Relaxed structures: Bi2Sb4SeTe8

One point defect at a time was put into a sheet of Bi2Sb4SeTe8: Se-on-Sb antisite (site 3 of 4); Sb vacancy (site 4 of 4); Te-on-Bi antisite (next to 2 Se and 4 Te). The perfect cell has 30 atoms. Its lattice was held, and the atoms relaxed.

A sheet of Bi2Sb4SeTe8, relaxed in r2SCAN:
30
Lattice="11.3967 0.0037 0 -1.6271 8.45 0 0 0 20.5638" pbc="T T F"
Te 9.703 1.869 6.545
Te 8.889 6.094 6.545
Te 5.648 3.277 6.55
Te 4.835 7.502 6.55
Se 2.563 0.495 6.78
Se 1.749 4.72 6.78
Sb 4.832 0.928 8.223
Sb 8.081 3.744 8.216
Sb 4.019 5.153 8.223
Sb 7.268 7.969 8.216
Bi 0.872 2.36 8.262
Bi 0.058 6.585 8.262
Te 10.57 4.226 10.247
Te 9.756 8.451 10.247
Te 7.331 1.412 10.269
Te 3.287 2.824 10.289
Te 6.517 5.637 10.269
Te 2.473 7.049 10.289
Bi 2.43 0.469 12.326
Sb 9.747 1.88 12.295
Sb 5.748 3.298 12.275
Bi 1.617 4.694 12.326
Sb 8.934 6.105 12.295
Sb 4.934 7.523 12.275
Te 4.985 0.958 13.995
Te 8.154 3.762 13.971
Te 4.171 5.183 13.995
Te 7.341 7.987 13.971
Te 0.715 2.327 14.054
Te -0.099 6.553 14.054

A sheet of Bi2Sb4SeTe8, relaxed in PBEsol:
30
Lattice="11.2501 0.0044 0 -1.6056 8.3383 0 0 0 20.5638" pbc="T T F"
Te 9.574 1.844 6.567
Te 5.585 3.235 6.578
Te 8.772 6.013 6.567
Te 4.782 7.404 6.578
Se 2.526 0.489 6.784
Se 1.723 4.658 6.784
Sb 4.784 0.918 8.263
Bi 0.86 2.329 8.261
Sb 7.986 3.697 8.257
Sb 3.981 5.088 8.263
Bi 0.057 6.498 8.261
Sb 7.183 7.866 8.257
Te 7.229 1.392 10.262
Te 3.253 2.788 10.289
Te 10.422 4.169 10.253
Te 6.427 5.561 10.262
Te 2.45 6.957 10.289
Te 9.619 8.338 10.253
Bi 2.399 0.462 12.304
Sb 9.622 1.856 12.26
Sb 5.674 3.255 12.252
Bi 1.596 4.631 12.304
Sb 8.819 6.025 12.26
Sb 4.871 7.424 12.252
Te 4.923 0.946 13.977
Te 0.693 2.294 14.034
Te 8.049 3.714 13.955
Te 4.12 5.115 13.977
Te -0.109 6.463 14.034
Te 7.246 7.883 13.955

A neutral Se-on-Sb antisite (site 3 of 4) in a sheet of Bi2Sb4SeTe8, 30-atom cell, spin-polarized, relaxed in r2SCAN:
30
Lattice="11.3967 0.0037 0 -1.6271 8.45 0 0 0 20.5638" pbc="T T F"
Te 5.644 3.271 6.532
Te 8.973 6.053 6.468
Te 9.708 1.834 6.566
Te 4.841 7.502 6.566
Se 1.768 4.674 6.744
Se 2.544 0.488 6.783
Sb 8.18 3.742 8.106
Sb 4.06 5.151 8.184
Bi 0.035 6.529 8.15
Sb 4.822 0.96 8.271
Bi 0.958 2.387 8.289
Sb 7.177 7.973 8.314
Te 7.364 1.392 10.154
Te 10.562 4.209 10.22
Te 3.33 2.828 10.305
Te 6.473 5.582 10.268
Te 2.472 7.05 10.284
Te -1.601 8.398 10.293
Sb 4.967 7.472 12.095
Bi 2.427 0.498 12.235
Sb 9.769 1.835 12.221
Sb 8.902 6.106 12.194
Bi 1.621 4.783 12.394
Se 5.858 3.146 12.879
Te 7.344 7.94 13.879
Te 5.138 0.863 13.977
Te 0.682 2.331 14.017
Te 8.112 3.657 13.995
Te -0.188 6.55 14.009
Te 3.79 5.827 14.199

A neutral Se-on-Sb antisite (site 3 of 4) in a sheet of Bi2Sb4SeTe8, 30-atom cell, spin-polarized, relaxed in PBEsol:
30
Lattice="11.2501 0.0044 0 -1.6056 8.3383 0 0 0 20.5638" pbc="T T F"
Te 8.814 5.954 6.537
Te 9.611 1.822 6.631
Te 5.606 3.225 6.588
Te 4.766 7.406 6.585
Se 2.523 0.487 6.797
Se 1.745 4.612 6.779
Bi 0.057 6.456 8.203
Sb 4.786 0.931 8.293
Bi 0.922 2.334 8.319
Sb 8.036 3.692 8.256
Sb 4.005 5.079 8.254
Sb 7.142 7.831 8.293
Te 7.283 1.344 10.182
Te 10.436 4.164 10.251
Te 6.396 5.489 10.289
Te 2.436 6.947 10.277
Te 9.638 8.298 10.265
Te 3.339 2.81 10.366
Bi 2.381 0.477 12.249
Sb 9.634 1.821 12.189
Sb 8.794 6.017 12.212
Sb 4.877 7.387 12.168
Se 5.754 3.157 12.419
Bi 1.623 4.69 12.374
Te 5.042 1.021 13.848
Te 7.911 3.639 13.86
Te 7.237 7.859 13.901
Te 0.664 2.296 14.016
Te -0.175 6.456 14.022
Te 3.834 5.613 14.167

A neutral Te-on-Bi antisite (next to 2 Se and 4 Te) in a sheet of Bi2Sb4SeTe8, 30-atom cell, relaxed in r2SCAN:
30
Lattice="11.3967 0.0037 0 -1.6271 8.45 0 0 0 20.5638" pbc="T T F"
Se 1.84 5.156 6.543
Te 4.941 7.59 6.53
Te 9.837 1.81 6.623
Te 5.65 3.283 6.568
Te 8.916 6.04 6.555
Se 2.379 0.591 6.851
Sb 3.969 5.27 8.049
Bi 0.11 6.551 8.229
Sb 7.294 7.92 8.216
Te 0.822 2.199 8.259
Sb 8.094 3.786 8.298
Sb 4.86 1.051 8.351
Te 7.288 1.377 10.233
Te 3.239 2.833 10.209
Te -0.804 4.172 10.221
Te 6.534 5.581 10.281
Te 2.476 7.049 10.318
Te 9.721 8.307 10.366
Sb 8.931 6.099 12.212
Bi 2.416 0.462 12.279
Sb 5.746 3.257 12.302
Bi 1.596 4.729 12.347
Sb 4.911 7.52 12.31
Sb 9.756 1.882 12.366
Te 4.968 0.892 14.006
Te 8.091 3.641 14.009
Te 4.178 5.156 14.001
Te -0.082 6.555 14.04
Te 7.366 7.942 13.954
Te 0.686 2.329 14.064

A neutral Te-on-Bi antisite (next to 2 Se and 4 Te) in a sheet of Bi2Sb4SeTe8, 30-atom cell, relaxed in PBEsol:
30
Lattice="11.2501 0.0044 0 -1.6056 8.3383 0 0 0 20.5638" pbc="T T F"
Te 5.59 3.238 6.575
Te 8.777 5.982 6.571
Te 4.838 7.476 6.579
Te 9.706 1.808 6.658
Se 1.789 4.954 6.659
Se 2.392 0.6 6.86
Sb 3.945 5.158 8.182
Bi 0.088 6.477 8.233
Sb 4.787 0.978 8.303
Te 0.829 2.251 8.324
Sb 7.991 3.706 8.28
Sb 7.2 7.828 8.292
Te 7.212 1.368 10.246
Te 3.202 2.806 10.228
Te -0.794 4.12 10.206
Te 6.432 5.513 10.271
Te 2.451 6.966 10.295
Te 9.604 8.238 10.324
Sb 8.819 6.028 12.227
Sb 4.859 7.408 12.243
Bi 2.387 0.464 12.301
Sb 9.626 1.847 12.263
Sb 5.662 3.221 12.268
Bi 1.587 4.649 12.308
Te 7.269 7.855 13.925
Te 4.915 0.886 13.977
Te 0.675 2.307 14.035
Te 8.006 3.615 13.955
Te 4.124 5.096 13.972
Te -0.103 6.466 14.031
